Relaxed structures: NaZnAs

One point defect at a time was put into NaZnAs: Na vacancy; Zn vacancy; As vacancy. The perfect cell has 24 atoms. Its lattice was held, and the atoms relaxed.

NaZnAs (P4/nmm), relaxed in r2SCAN (VASP):
{"group": "P4/nmm", "origin": 2, "cell": {"a": 4.139, "c": 7.03}, "sites": [["As", "2c", 0.25, 0.25, 0.218], ["Na", "2c", 0.25, 0.25, 0.6485], ["Zn", "2a", 0.25, 0.75, 0]]}

A neutral Na vacancy in NaZnAs (P4/nmm), 24-atom cell, relaxed in r2SCAN (VASP):
{"group": "I4mm", "cell": {"a": 8.278, "c": 14.059}, "sites": [["As", "2a", 0, 0, 0.111], ["As", "2a", 0, 0, 0.6092], ["As", "4b", 0, 0.5, 0.1067], ["As", "8c", 0.2497, 0.2497, 0.8916], ["Na", "2a", 0, 0, 0.8232], ["Na", "4b", 0, 0.5, 0.3243], ["Na", "8c", 0.2424, 0.2424, 0.179], ["Zn", "8d", 0, 0.2456, 0.9993], ["Zn", "8d", 0, 0.2461, 0.4976]]}

A neutral Na vacancy in NaZnAs (P4/nmm), 24-atom cell, relaxed in PBEsol (VASP):
{"group": "I4mm", "cell": {"a": 8.247, "c": 14.084}, "sites": [["As", "2a", 0, 0, 0.1118], ["As", "2a", 0, 0, 0.6087], ["As", "4b", 0, 0.5, 0.1061], ["As", "8c", 0.2499, 0.2499, 0.8917], ["Na", "2a", 0, 0, 0.8228], ["Na", "4b", 0, 0.5, 0.3243], ["Na", "8c", 0.243, 0.243, 0.1793], ["Zn", "8d", 0, 0.2448, 0.9996], ["Zn", "8d", 0, 0.2464, 0.4973]]}

A neutral Zn vacancy in NaZnAs (P4/nmm), 24-atom cell, spin-polarized, relaxed in r2SCAN (VASP):
{"group": "I-4m2", "cell": {"a": 8.278, "c": 14.059}, "sites": [["As", "8i", 0, 0.2501, 0.1097], ["As", "8i", 0, 0.2511, 0.6065], ["Na", "8i", 0, 0.2437, 0.8267], ["Na", "8i", 0, 0.2554, 0.3238], ["Zn", "2b", 0, 0, 0.5], ["Zn", "4f", 0, 0.5, 0.004], ["Zn", "8g", 0.2371, 0.2371, 0]]}

A neutral Zn vacancy in NaZnAs (P4/nmm), 24-atom cell, spin-polarized, relaxed in PBEsol (VASP):
{"group": "I-4m2", "cell": {"a": 8.247, "c": 14.084}, "sites": [["As", "8i", 0, 0.2484, 0.1088], ["As", "8i", 0, 0.251, 0.6063], ["Na", "8i", 0, 0.2441, 0.8262], ["Na", "8i", 0, 0.2562, 0.3233], ["Zn", "2b", 0, 0, 0.5], ["Zn", "4f", 0, 0.5, 0.004], ["Zn", "8g", 0.2385, 0.2385, 0]]}

A neutral As vacancy in NaZnAs (P4/nmm), 24-atom cell, spin-polarized, relaxed in r2SCAN (VASP):
{"group": "I4mm", "cell": {"a": 8.278, "c": 14.059}, "sites": [["As", "2a", 0, 0, 0.6051], ["As", "4b", 0, 0.5, 0.108], ["As", "8c", 0.2495, 0.2495, 0.8907], ["Na", "2a", 0, 0, 0.3302], ["Na", "2a", 0, 0, 0.8232], ["Na", "4b", 0, 0.5, 0.325], ["Na", "8c", 0.2441, 0.2441, 0.6734], ["Zn", "8d", 0, 0.2314, 0.0046], ["Zn", "8d", 0, 0.2544, 0.498]]}

A neutral As vacancy in NaZnAs (P4/nmm), 24-atom cell, spin-polarized, relaxed in PBEsol (VASP):
{"group": "I4mm", "cell": {"a": 8.247, "c": 14.084}, "sites": [["As", "2a", 0, 0, 0.6056], ["As", "4b", 0, 0.5, 0.1078], ["As", "8c", 0.2497, 0.2497, 0.8913], ["Na", "2a", 0, 0, 0.3282], ["Na", "2a", 0, 0, 0.8217], ["Na", "4b", 0, 0.5, 0.3254], ["Na", "8c", 0.2469, 0.2469, 0.674], ["Zn", "8d", 0, 0.2324, 0.0034], ["Zn", "8d", 0, 0.2537, 0.4986]]}
